Crystal record: Rb2K2Ni2O5 (P21/c)

The starting structure is that of K4Fe2O5 (P21/c), with Fe replaced by Ni, and the K on one of its sites replaced by Rb.

VASP relaxed the atoms and the lattice in PBE+U, with PBE PAW potentials (O, K_sv, Ni_pv, Rb_sv), a 520 eV cutoff, Gaussian smearing of 0.05 eV, U = 6.2 eV on Ni d and 4×4×2 k-points along the computed cell's own vectors. r2SCAN was run once at that geometry, with no U, from the same starting spins. The spins are collinear and spin–orbit coupling is left out, so no moment has an orbital part. An atom's moment is the part within a sphere round it, so the atoms' moments needn't add up to the cell's. In a test, such moments on V to Ni lay typically 0.2 to 0.4 μB from measured ordered moments. In a test, a search of spin orders like the one below ended with antiparallel spins for three in four known antiferromagnets, and with parallel ones for seven in eight ferromagnets.

Computing times, on virtual CPUs of a shared server
Method | k-points | Work | Runs | Total CPU time
PBE+U (VASP) | 4×4×2 | 1 cell of 22 atoms, relaxed | 16 | 16 h
r2SCAN (VASP) | 4×4×2 | 1 cell of 22 atoms, fixed geometry | 1 | 93 min
A total includes any relaxation, mostly from another method's geometry, and further runs for band edges, spin states, other properties or references, whose cells and meshes can differ.

The PBE+U formation energy is against the pure elements, each relaxed by the same method but with no U on Ni. It includes the fitted corrections of Wang et al. (2021) that the Materials Project uses: −0.687 eV for each O and −2.541 eV for each Ni. In a test on known compounds, such values lay typically 0.05 eV per atom from measured enthalpies, and over 0.18 in one case of ten. It doesn't show whether the crystal is stable against other compounds.

Net spin moment of the 22-atom cell: PBE+U gives 0.00 μB, r2SCAN gives 0.00 μB
Formation energy: PBE+U gives −1.286 eV/atom
Volume: PBE+U gives 18.17 Å³ per atom

In PBE+U the state given has antiparallel spins that cancel, and a gap at the computed k-points. Its spins started with sizes of 1 μB on Ni. The crystal was first relaxed from a start with parallel spins, and two other patterns of signs were then tried at that geometry. The lower lay 146 meV per atom of Ni below the first state, so it was relaxed in its turn and is the one given. The first had parallel spins, with a net moment of 12.00 μB for this cell. An order that wasn't tried may lie lower. The relaxation kept the symmetry of the atoms and their starting spins. Any distortions of under 0.02 Å were then averaged out.

The crystal is monoclinic (P21/c). Its 22-atom cell in extended XYZ format, in Å:
22
Lattice="6.7746 0 0.3016 0 6.0017 0 -2.1386 0 9.7348" pbc="T T T"
O 3.381 3.922 2.348
O 1.255 2.08 7.688
O 0.763 4.853 1.151
O 2.312 5.081 7.216
O 4.942 1.852 4.018
O 3.387 0 0.151
O 3.873 1.148 8.885
O 2.324 0.921 2.821
O 2.318 3.001 5.018
O -0.306 4.149 6.019
K 0.194 3.504 3.408
K -0.875 5.498 8.276
K 4.442 2.497 6.628
K 5.511 0.504 1.761
Ni 1.335 3.598 6.539
Ni 2.404 5.405 1.672
Ni 2.232 0.597 8.365
Ni 3.301 2.404 3.497
Rb 1.747 2.309 0.287
Rb 2.889 3.692 9.75
Rb 3.959 5.31 4.882
Rb 0.678 0.691 5.154

Spin moments in μB, in the same order of atoms:
PBE+U: 0.02 −0.02 0.27 0.02 −0.27 0.00 −0.27 −0.02 0.00 0.27 0.00 0.00 0.00 0.00 1.96 1.96 −1.96 −1.96 0.00 0.00 0.00 0.00
r2SCAN: 0.02 −0.02 0.30 0.02 −0.30 0.00 −0.30 −0.02 0.00 0.30 0.00 0.00 0.00 0.00 1.73 1.73 −1.73 −1.73 0.00 0.00 0.00 0.00